Relaxed structures: Mn5Si3

Biaxial strain was applied to Mn5Si3 in the (0001) plane. Positive strain is tensile. The atoms and the rest of the lattice relaxed, so that the only stress is the imposed one.

Mn5Si3 (P63/mcm), -1% biaxial strain in the (0001) plane, relaxed in r2SCAN (VASP):
{"group": "P6_3/mcm", "cell": {"a": 6.611, "c": 4.557}, "sites": [["Mn", "4d", "1/3", "2/3", 0], ["Mn", "6g", 0, 0.238, 0.25], ["Si", "6g", 0, 0.3943, 0.75]]}

Mn5Si3 (P63/mcm), -1% biaxial strain in the (0001) plane, relaxed in PBEsol (VASP):
{"group": "P6_3/mcm", "cell": {"a": 6.597, "c": 4.558}, "sites": [["Mn", "4d", "1/3", "2/3", 0], ["Mn", "6g", 0, 0.2359, 0.25], ["Si", "6g", 0, 0.3944, 0.75]]}

Mn5Si3 (P63/mcm), -0.5% biaxial strain in the (0001) plane, relaxed in r2SCAN (VASP):
{"group": "P6_3/mcm", "cell": {"a": 6.644, "c": 4.543}, "sites": [["Mn", "4d", "1/3", "2/3", 0], ["Mn", "6g", 0, 0.2385, 0.25], ["Si", "6g", 0, 0.3939, 0.75]]}

Mn5Si3 (P63/mcm), -0.5% biaxial strain in the (0001) plane, relaxed in PBEsol (VASP):
{"group": "P6_3/mcm", "cell": {"a": 6.63, "c": 4.542}, "sites": [["Mn", "4d", "1/3", "2/3", 0], ["Mn", "6g", 0, 0.2362, 0.25], ["Si", "6g", 0, 0.394, 0.75]]}

Mn5Si3 (P63/mcm), +0.5% biaxial strain in the (0001) plane, relaxed in r2SCAN (VASP):
{"group": "P6_3/mcm", "cell": {"a": 6.711, "c": 4.516}, "sites": [["Mn", "4d", "1/3", "2/3", 0], ["Mn", "6g", 0, 0.2394, 0.25], ["Si", "6g", 0, 0.3932, 0.75]]}

Mn5Si3 (P63/mcm), +0.5% biaxial strain in the (0001) plane, relaxed in PBEsol (VASP):
{"group": "P6_3/mcm", "cell": {"a": 6.697, "c": 4.513}, "sites": [["Mn", "4d", "1/3", "2/3", 0], ["Mn", "6g", 0, 0.237, 0.25], ["Si", "6g", 0, 0.3931, 0.75]]}

Mn5Si3 (P63/mcm), +1% biaxial strain in the (0001) plane, relaxed in r2SCAN (VASP):
{"group": "P6_3/mcm", "cell": {"a": 6.744, "c": 4.503}, "sites": [["Mn", "4d", "1/3", "2/3", 0], ["Mn", "6g", 0, 0.2398, 0.25], ["Si", "6g", 0, 0.3929, 0.75]]}

Mn5Si3 (P63/mcm), +1% biaxial strain in the (0001) plane, relaxed in PBEsol (VASP):
{"group": "P6_3/mcm", "cell": {"a": 6.73, "c": 4.499}, "sites": [["Mn", "4d", "1/3", "2/3", 0], ["Mn", "6g", 0, 0.2374, 0.25], ["Si", "6g", 0, 0.3927, 0.75]]}

Mn5Si3 (P63/mcm), +1% biaxial strain in the (0001) plane, other dimensions held, relaxed in r2SCAN (VASP):
{"group": "P6_3/mcm", "cell": {"a": 6.744, "c": 4.529}, "sites": [["Mn", "4d", "1/3", "2/3", 0], ["Mn", "6g", 0, 0.2399, 0.25], ["Si", "6g", 0, 0.393, 0.75]]}

Mn5Si3 (P63/mcm), +1% biaxial strain in the (0001) plane, other dimensions held, relaxed in PBEsol (VASP):
{"group": "P6_3/mcm", "cell": {"a": 6.73, "c": 4.526}, "sites": [["Mn", "4d", "1/3", "2/3", 0], ["Mn", "6g", 0, 0.2379, 0.25], ["Si", "6g", 0, 0.3926, 0.75]]}
